TaNb3W2Zn2 (I4mm)

This crystal was derived from Nb2MoZn (P4/mmm) by replacing Mo by W, then replacing 25% of the Nb by Ta in an ordered pattern.

We optimised the atoms and lattice with plane-wave r2SCAN, keeping the symmetry. For comparison we relaxed it with the hybrid HSE06, PBEsol and the machine-learned potential PET-OMat-S.

Computing times, on virtual CPUs of a shared AMD EPYC server
Method | k-points | One run
r2SCAN | 9×9×9 | 1.8 min on 1 CPU
PBEsol | 9×9×9 | 73 s on 1 CPU
HSE06 | 7×7×7 | 1.9 min on 6 CPUs
PET-OMat-S | n/a | under 1 s on 1 CPU
One run is the wall time to compute the 8-atom cell from scratch, at fixed geometry with those k-points, plus any analysis of its bands, orbitals and charges, which differs between methods.

HSE06 tends to make a metal's bands too wide and its moments too large, so a GGA is often nearer to measurement. The density of states is a broadened average over interpolated bands, and can be 20% or more from the value at the Fermi level itself.

The crystal is tetragonal (I4mm). Its primitive cell in POSCAR format:
TaNb3W2Zn2
1.0
0 0 -4.6439
-4.6439 0 0
2.3219 6.1005 2.3219
Zn Ta Nb W
2 1 3 2
Direct
0.2496 0.7496 0.4993
0.7496 0.2496 0.4993
0.1247 0.1247 0.2494
0.6248 0.6248 0.2495
0.3747 0.3747 0.7493
0.876 0.876 0.7521
0.0003 0.5003 0.0006
0.5003 0.0003 0.0006

Property | r2SCAN | HSE06 | PBEsol | PET-OMat-S
Formation energy (eV/atom) | −0.040 | −0.035 | −0.024 | −0.003
Volume per atom (Å³) | 16.45 | 16.46 | 16.11 | 16.81
Bulk modulus (GPa) | n/a | 191 | 201 | 176
Density of states within 0.4 eV of E_F (states/eV per atom) | 0.49 | 0.36 | 0.52 | n/a
Shear modulus (GPa) | n/a | 92 | 90 | 73
Debye temperature from elasticity (K) | n/a | 360 | 356 | 324

It has no band gap in r2SCAN. It has none in HSE06 either.

At 0 K, r2SCAN finds no imaginary vibration at the zone centre.